Relaxed structures: Li4NCl

Biaxial strain was applied to Li4NCl in the (0001) plane. Positive strain is tensile. Indices refer to the conventional cell of the ordered crystal (R-3m). The atoms and the rest of the lattice relaxed, so that the only stress is the imposed one.

Li4NCl (R-3m), relaxed in PBEsol (Quantum ESPRESSO):
{"group": "R-3m", "cell": {"a": 3.612, "c": 19.626}, "sites": [["Cl", "3b", 0, 0, 0.5], ["Li", "6c", 0, 0, 0.0969], ["Li", "6c", 0, 0, 0.3453], ["N", "3a", 0, 0, 0]]}

Li4NCl (R-3m), relaxed in LDA (GPAW):
{"group": "R-3m", "cell": {"a": 3.576, "c": 19.395}, "sites": [["Cl", "3b", 0, 0, 0.5], ["Li", "6c", 0, 0, 0.0974], ["Li", "6c", 0, 0, 0.3456], ["N", "3a", 0, 0, 0]]}

Li4NCl (R-3m), relaxed in rev-vdW-DF2 (CP2K):
{"group": "R-3m", "cell": {"a": 3.672, "c": 19.865}, "sites": [["Cl", "3b", 0, 0, 0.5], ["Li", "6c", 0, 0, 0.097], ["Li", "6c", 0, 0, 0.3452], ["N", "3a", 0, 0, 0]]}

Li4NCl (R-3m), -1% biaxial strain in the (0001) plane, relaxed in PBEsol (Quantum ESPRESSO):
{"group": "R-3m", "cell": {"a": 3.576, "c": 19.708}, "sites": [["Cl", "3b", 0, 0, 0.5], ["Li", "6c", 0, 0, 0.0967], ["Li", "6c", 0, 0, 0.3456], ["N", "3a", 0, 0, 0]]}

Li4NCl (R-3m), -1% biaxial strain in the (0001) plane, relaxed in LDA (GPAW):
{"group": "R-3m", "cell": {"a": 3.541, "c": 19.485}, "sites": [["Cl", "3b", 0, 0, 0.5], ["Li", "6c", 0, 0, 0.0971], ["Li", "6c", 0, 0, 0.3459], ["N", "3a", 0, 0, 0]]}

Li4NCl (R-3m), -1% biaxial strain in the (0001) plane, relaxed in rev-vdW-DF2 (CP2K):
{"group": "R-3m", "cell": {"a": 3.635, "c": 19.944}, "sites": [["Cl", "3b", 0, 0, 0.5], ["Li", "6c", 0, 0, 0.0968], ["Li", "6c", 0, 0, 0.3455], ["N", "3a", 0, 0, 0]]}

Li4NCl (R-3m), -0.5% biaxial strain in the (0001) plane, relaxed in PBEsol (Quantum ESPRESSO):
{"group": "R-3m", "cell": {"a": 3.594, "c": 19.667}, "sites": [["Cl", "3b", 0, 0, 0.5], ["Li", "6c", 0, 0, 0.0968], ["Li", "6c", 0, 0, 0.3454], ["N", "3a", 0, 0, 0]]}

Li4NCl (R-3m), -0.5% biaxial strain in the (0001) plane, relaxed in LDA (GPAW):
{"group": "R-3m", "cell": {"a": 3.559, "c": 19.44}, "sites": [["Cl", "3b", 0, 0, 0.5], ["Li", "6c", 0, 0, 0.0972], ["Li", "6c", 0, 0, 0.3457], ["N", "3a", 0, 0, 0]]}

Li4NCl (R-3m), -0.5% biaxial strain in the (0001) plane, relaxed in rev-vdW-DF2 (CP2K):
{"group": "R-3m", "cell": {"a": 3.653, "c": 19.904}, "sites": [["Cl", "3b", 0, 0, 0.5], ["Li", "6c", 0, 0, 0.0969], ["Li", "6c", 0, 0, 0.3453], ["N", "3a", 0, 0, 0]]}

Li4NCl (R-3m), +0.5% biaxial strain in the (0001) plane, relaxed in PBEsol (Quantum ESPRESSO):
{"group": "R-3m", "cell": {"a": 3.63, "c": 19.585}, "sites": [["Cl", "3b", 0, 0, 0.5], ["Li", "6c", 0, 0, 0.0971], ["Li", "6c", 0, 0, 0.3452], ["N", "3a", 0, 0, 0]]}

Li4NCl (R-3m), +0.5% biaxial strain in the (0001) plane, relaxed in LDA (GPAW):
{"group": "R-3m", "cell": {"a": 3.594, "c": 19.349}, "sites": [["Cl", "3b", 0, 0, 0.5], ["Li", "6c", 0, 0, 0.0976], ["Li", "6c", 0, 0, 0.3454], ["N", "3a", 0, 0, 0]]}

Li4NCl (R-3m), +0.5% biaxial strain in the (0001) plane, relaxed in rev-vdW-DF2 (CP2K):
{"group": "R-3m", "cell": {"a": 3.69, "c": 19.825}, "sites": [["Cl", "3b", 0, 0, 0.5], ["Li", "6c", 0, 0, 0.0972], ["Li", "6c", 0, 0, 0.3451], ["N", "3a", 0, 0, 0]]}

Li4NCl (R-3m), +1% biaxial strain in the (0001) plane, relaxed in PBEsol (Quantum ESPRESSO):
{"group": "R-3m", "cell": {"a": 3.648, "c": 19.544}, "sites": [["Cl", "3b", 0, 0, 0.5], ["Li", "6c", 0, 0, 0.0972], ["Li", "6c", 0, 0, 0.345], ["N", "3a", 0, 0, 0]]}

Li4NCl (R-3m), +1% biaxial strain in the (0001) plane, relaxed in LDA (GPAW):
{"group": "R-3m", "cell": {"a": 3.612, "c": 19.304}, "sites": [["Cl", "3b", 0, 0, 0.5], ["Li", "6c", 0, 0, 0.0977], ["Li", "6c", 0, 0, 0.3453], ["N", "3a", 0, 0, 0]]}

Li4NCl (R-3m), +1% biaxial strain in the (0001) plane, relaxed in rev-vdW-DF2 (CP2K):
{"group": "R-3m", "cell": {"a": 3.708, "c": 19.785}, "sites": [["Cl", "3b", 0, 0, 0.5], ["Li", "6c", 0, 0, 0.0973], ["Li", "6c", 0, 0, 0.345], ["N", "3a", 0, 0, 0]]}

Li4NCl (R-3m), +1% biaxial strain in the (0001) plane, other dimensions held, relaxed in PBEsol (Quantum ESPRESSO):
{"group": "R-3m", "cell": {"a": 3.648, "c": 19.626}, "sites": [["Cl", "3b", 0, 0, 0.5], ["Li", "6c", 0, 0, 0.097], ["Li", "6c", 0, 0, 0.3449], ["N", "3a", 0, 0, 0]]}

Li4NCl (R-3m), +1% biaxial strain in the (0001) plane, other dimensions held, relaxed in LDA (GPAW):
{"group": "R-3m", "cell": {"a": 3.612, "c": 19.395}, "sites": [["Cl", "3b", 0, 0, 0.5], ["Li", "6c", 0, 0, 0.0975], ["Li", "6c", 0, 0, 0.3451], ["N", "3a", 0, 0, 0]]}

Li4NCl (R-3m), +1% biaxial strain in the (0001) plane, other dimensions held, relaxed in rev-vdW-DF2 (CP2K):
{"group": "R-3m", "cell": {"a": 3.708, "c": 19.866}, "sites": [["Cl", "3b", 0, 0, 0.5], ["Li", "6c", 0, 0, 0.0971], ["Li", "6c", 0, 0, 0.3449], ["N", "3a", 0, 0, 0]]}
